Crystal record: HfVGe4 (C2/m)

HfVGe4 was built from NbMoGe4 (C2/m) by replacing Nb by Hf, then replacing Mo by V.

Structure relaxed by r2SCAN in a DFT program. Relaxed separately: PBEsol and the machine-learned potential PET-OMat-S.

Computing times, on virtual CPUs of a shared AMD EPYC server
Method | k-points | One run
r2SCAN | 13×13×6 | 2.3 min on 1 CPU
PBEsol | 13×13×6 | 96 s on 1 CPU
r2SCAN+SOC | 13×13×6 | 82 s on 4 CPUs
PET-OMat-S | n/a | under 1 s on 1 CPU
PBEsol+DMFT (w2dynamics) | 10×10×6 | not given
One run is the wall time to compute the 6-atom cell from scratch, at fixed geometry with those k-points, plus any analysis of its bands, orbitals and charges, which differs between methods. DMFT's k-points and times are for primitive cells, which can have fewer atoms, and one run covers its bands and all the iterations of its loop.

The density of states is a broadened average over interpolated bands, and can be 20% or more from the value at the Fermi level itself.

The crystal is monoclinic (C2/m). Its primitive cell in fractional coordinates:
a, b, c = 4.846, 4.846, 6.873 Å; α, β, γ = 110°, 110°, 40.5°
Ge 0.3453 0.3453 0.198
Ge 0.6547 0.6547 0.802
Ge 0.3352 0.3352 0.6541
Ge 0.6648 0.6648 0.3459
Hf 0 0 0
V 0 0 0.5

Property | r2SCAN | PBEsol | PET-OMat-S
Formation energy (eV/atom) | −0.142 | −0.275 | −0.174
Volume per atom (Å³) | 16.27 | 15.96 | 16.54
Bulk modulus (GPa) | n/a | 129 | 116
Density of states at E_F (states/eV per atom) | 0.46 | 0.51 | n/a
Shear modulus (GPa) | n/a | 87 | 59
Debye temperature from elasticity (K) | n/a | 407 | 340
Highest phonon at Γ (cm⁻¹) | 244 | 237 | 230

It has no band gap in r2SCAN, and the states at the Fermi level are mainly V d, Hf d and Ge p. Dynamical mean-field theory (PBEsol+DMFT in w2dynamics; U = 4.9 eV and J = 0.64 eV on V d) describes the paramagnet at 600 K. Such results depend on U and J. The paramagnet is a Fermi liquid. It has a mass enhancement of 1.1 and no large unscreened d moment.

At 0 K, r2SCAN finds no imaginary vibration at the zone centre.